Relaxed structures: Hf5NbN6

Biaxial strain was applied to Hf5NbN6 in the (0001) plane. Positive strain is tensile. Indices refer to the conventional cell of the ordered crystal (P-3m1). On the cubic axes of the simpler crystal in which Hf and Nb aren't told apart, (0001) is of the type {111}. The atoms and the rest of the lattice relaxed, so that the only stress is the imposed one.

Hf5NbN6 (P-3m1), relaxed in r2SCAN (VASP):
{"group": "P-3m1", "cell": {"a": 3.181, "c": 15.566}, "sites": [["Hf", "1a", 0, 0, 0], ["Hf", "2d", "1/3", "2/3", 0.1674], ["Hf", "2d", "1/3", "2/3", 0.6628], ["N", "2c", 0, 0, 0.2526], ["N", "2d", "1/3", "2/3", 0.4151], ["N", "2d", "1/3", "2/3", 0.9164], ["Nb", "1b", 0, 0, 0.5]]}

Hf5NbN6 (P-3m1), relaxed in SCAN (VASP):
{"group": "P-3m1", "cell": {"a": 3.168, "c": 15.515}, "sites": [["Hf", "1a", 0, 0, 0], ["Hf", "2d", "1/3", "2/3", 0.1674], ["Hf", "2d", "1/3", "2/3", 0.663], ["N", "2c", 0, 0, 0.2525], ["N", "2d", "1/3", "2/3", 0.4151], ["N", "2d", "1/3", "2/3", 0.9164], ["Nb", "1b", 0, 0, 0.5]]}

Hf5NbN6 (P-3m1), relaxed in LDA (SIESTA):
{"group": "P-3m1", "cell": {"a": 3.148, "c": 15.411}, "sites": [["Hf", "1a", 0, 0, 0], ["Hf", "2d", "1/3", "2/3", 0.1676], ["Hf", "2d", "1/3", "2/3", 0.6632], ["N", "2c", 0, 0, 0.2527], ["N", "2d", "1/3", "2/3", 0.4168], ["N", "2d", "1/3", "2/3", 0.9162], ["Nb", "1b", 0, 0, 0.5]]}

Hf5NbN6 (P-3m1), -1% biaxial strain in the (0001) plane, relaxed in r2SCAN (VASP):
{"group": "P-3m1", "cell": {"a": 3.149, "c": 15.702}, "sites": [["Hf", "1a", 0, 0, 0], ["Hf", "2d", "1/3", "2/3", 0.1675], ["Hf", "2d", "1/3", "2/3", 0.6632], ["N", "2c", 0, 0, 0.2528], ["N", "2d", "1/3", "2/3", 0.415], ["N", "2d", "1/3", "2/3", 0.9165], ["Nb", "1b", 0, 0, 0.5]]}

Hf5NbN6 (P-3m1), -1% biaxial strain in the (0001) plane, relaxed in PBE (VASP):
{"group": "P-3m1", "cell": {"a": 3.163, "c": 15.769}, "sites": [["Hf", "1a", 0, 0, 0], ["Hf", "2d", "1/3", "2/3", 0.1679], ["Hf", "2d", "1/3", "2/3", 0.6629], ["N", "2c", 0, 0, 0.253], ["N", "2d", "1/3", "2/3", 0.4165], ["N", "2d", "1/3", "2/3", 0.9163], ["Nb", "1b", 0, 0, 0.5]]}

Hf5NbN6 (P-3m1), -1% biaxial strain in the (0001) plane, relaxed in LDA (SIESTA):
{"group": "P-3m1", "cell": {"a": 3.117, "c": 15.554}, "sites": [["Hf", "1a", 0, 0, 0], ["Hf", "2d", "1/3", "2/3", 0.1677], ["Hf", "2d", "1/3", "2/3", 0.6634], ["N", "2c", 0, 0, 0.2527], ["N", "2d", "1/3", "2/3", 0.4168], ["N", "2d", "1/3", "2/3", 0.9162], ["Nb", "1b", 0, 0, 0.5]]}

Hf5NbN6 (P-3m1), -0.5% biaxial strain in the (0001) plane, relaxed in r2SCAN (VASP):
{"group": "P-3m1", "cell": {"a": 3.165, "c": 15.633}, "sites": [["Hf", "1a", 0, 0, 0], ["Hf", "2d", "1/3", "2/3", 0.1675], ["Hf", "2d", "1/3", "2/3", 0.663], ["N", "2c", 0, 0, 0.2527], ["N", "2d", "1/3", "2/3", 0.4151], ["N", "2d", "1/3", "2/3", 0.9164], ["Nb", "1b", 0, 0, 0.5]]}

Hf5NbN6 (P-3m1), -0.5% biaxial strain in the (0001) plane, relaxed in PBE (VASP):
{"group": "P-3m1", "cell": {"a": 3.179, "c": 15.699}, "sites": [["Hf", "1a", 0, 0, 0], ["Hf", "2d", "1/3", "2/3", 0.1678], ["Hf", "2d", "1/3", "2/3", 0.6628], ["N", "2c", 0, 0, 0.253], ["N", "2d", "1/3", "2/3", 0.4164], ["N", "2d", "1/3", "2/3", 0.9162], ["Nb", "1b", 0, 0, 0.5]]}

Hf5NbN6 (P-3m1), -0.5% biaxial strain in the (0001) plane, relaxed in LDA (SIESTA):
{"group": "P-3m1", "cell": {"a": 3.133, "c": 15.483}, "sites": [["Hf", "1a", 0, 0, 0], ["Hf", "2d", "1/3", "2/3", 0.1677], ["Hf", "2d", "1/3", "2/3", 0.6634], ["N", "2c", 0, 0, 0.2526], ["N", "2d", "1/3", "2/3", 0.4168], ["N", "2d", "1/3", "2/3", 0.9162], ["Nb", "1b", 0, 0, 0.5]]}

Hf5NbN6 (P-3m1), +0.5% biaxial strain in the (0001) plane, relaxed in r2SCAN (VASP):
{"group": "P-3m1", "cell": {"a": 3.197, "c": 15.5}, "sites": [["Hf", "1a", 0, 0, 0], ["Hf", "2d", "1/3", "2/3", 0.1674], ["Hf", "2d", "1/3", "2/3", 0.6626], ["N", "2c", 0, 0, 0.2526], ["N", "2d", "1/3", "2/3", 0.4151], ["N", "2d", "1/3", "2/3", 0.9163], ["Nb", "1b", 0, 0, 0.5]]}

Hf5NbN6 (P-3m1), +0.5% biaxial strain in the (0001) plane, relaxed in PBE (VASP):
{"group": "P-3m1", "cell": {"a": 3.211, "c": 15.564}, "sites": [["Hf", "1a", 0, 0, 0], ["Hf", "2d", "1/3", "2/3", 0.1677], ["Hf", "2d", "1/3", "2/3", 0.6625], ["N", "2c", 0, 0, 0.2529], ["N", "2d", "1/3", "2/3", 0.4164], ["N", "2d", "1/3", "2/3", 0.9161], ["Nb", "1b", 0, 0, 0.5]]}

Hf5NbN6 (P-3m1), +0.5% biaxial strain in the (0001) plane, relaxed in LDA (SIESTA):
{"group": "P-3m1", "cell": {"a": 3.164, "c": 15.339}, "sites": [["Hf", "1a", 0, 0, 0], ["Hf", "2d", "1/3", "2/3", 0.1676], ["Hf", "2d", "1/3", "2/3", 0.6631], ["N", "2c", 0, 0, 0.2527], ["N", "2d", "1/3", "2/3", 0.4168], ["N", "2d", "1/3", "2/3", 0.9162], ["Nb", "1b", 0, 0, 0.5]]}

Hf5NbN6 (P-3m1), +1% biaxial strain in the (0001) plane, relaxed in r2SCAN (VASP):
{"group": "P-3m1", "cell": {"a": 3.213, "c": 15.435}, "sites": [["Hf", "1a", 0, 0, 0], ["Hf", "2d", "1/3", "2/3", 0.1673], ["Hf", "2d", "1/3", "2/3", 0.6624], ["N", "2c", 0, 0, 0.2527], ["N", "2d", "1/3", "2/3", 0.4151], ["N", "2d", "1/3", "2/3", 0.9162], ["Nb", "1b", 0, 0, 0.5]]}

Hf5NbN6 (P-3m1), +1% biaxial strain in the (0001) plane, relaxed in PBE (VASP):
{"group": "P-3m1", "cell": {"a": 3.227, "c": 15.5}, "sites": [["Hf", "1a", 0, 0, 0], ["Hf", "2d", "1/3", "2/3", 0.1676], ["Hf", "2d", "1/3", "2/3", 0.6623], ["N", "2c", 0, 0, 0.2529], ["N", "2d", "1/3", "2/3", 0.4164], ["N", "2d", "1/3", "2/3", 0.9161], ["Nb", "1b", 0, 0, 0.5]]}

Hf5NbN6 (P-3m1), +1% biaxial strain in the (0001) plane, relaxed in SCAN (VASP):
{"group": "P-3m1", "cell": {"a": 3.2, "c": 15.381}, "sites": [["Hf", "1a", 0, 0, 0], ["Hf", "2d", "1/3", "2/3", 0.1672], ["Hf", "2d", "1/3", "2/3", 0.6627], ["N", "2c", 0, 0, 0.2524], ["N", "2d", "1/3", "2/3", 0.4151], ["N", "2d", "1/3", "2/3", 0.9163], ["Nb", "1b", 0, 0, 0.5]]}

Hf5NbN6 (P-3m1), +1% biaxial strain in the (0001) plane, relaxed in LDA (SIESTA):
{"group": "P-3m1", "cell": {"a": 3.18, "c": 15.269}, "sites": [["Hf", "1a", 0, 0, 0], ["Hf", "2d", "1/3", "2/3", 0.1675], ["Hf", "2d", "1/3", "2/3", 0.663], ["N", "2c", 0, 0, 0.2527], ["N", "2d", "1/3", "2/3", 0.4168], ["N", "2d", "1/3", "2/3", 0.9161], ["Nb", "1b", 0, 0, 0.5]]}

Hf5NbN6 (P-3m1), +1% biaxial strain in the (0001) plane, other dimensions held, relaxed in r2SCAN (VASP):
{"group": "P-3m1", "cell": {"a": 3.213, "c": 15.565}, "sites": [["Hf", "1a", 0, 0, 0], ["Hf", "2d", "1/3", "2/3", 0.1673], ["Hf", "2d", "1/3", "2/3", 0.6625], ["N", "2c", 0, 0, 0.2526], ["N", "2d", "1/3", "2/3", 0.4149], ["N", "2d", "1/3", "2/3", 0.9163], ["Nb", "1b", 0, 0, 0.5]]}

Hf5NbN6 (P-3m1), +1% biaxial strain in the (0001) plane, other dimensions held, relaxed in PBE (VASP):
{"group": "P-3m1", "cell": {"a": 3.227, "c": 15.631}, "sites": [["Hf", "1a", 0, 0, 0], ["Hf", "2d", "1/3", "2/3", 0.1677], ["Hf", "2d", "1/3", "2/3", 0.6624], ["N", "2c", 0, 0, 0.2529], ["N", "2d", "1/3", "2/3", 0.4163], ["N", "2d", "1/3", "2/3", 0.9161], ["Nb", "1b", 0, 0, 0.5]]}

Hf5NbN6 (P-3m1), +1% biaxial strain in the (0001) plane, other dimensions held, relaxed in LDA (SIESTA):
{"group": "P-3m1", "cell": {"a": 3.18, "c": 15.411}, "sites": [["Hf", "1a", 0, 0, 0], ["Hf", "2d", "1/3", "2/3", 0.1676], ["Hf", "2d", "1/3", "2/3", 0.663], ["N", "2c", 0, 0, 0.2527], ["N", "2d", "1/3", "2/3", 0.4167], ["N", "2d", "1/3", "2/3", 0.9161], ["Nb", "1b", 0, 0, 0.5]]}
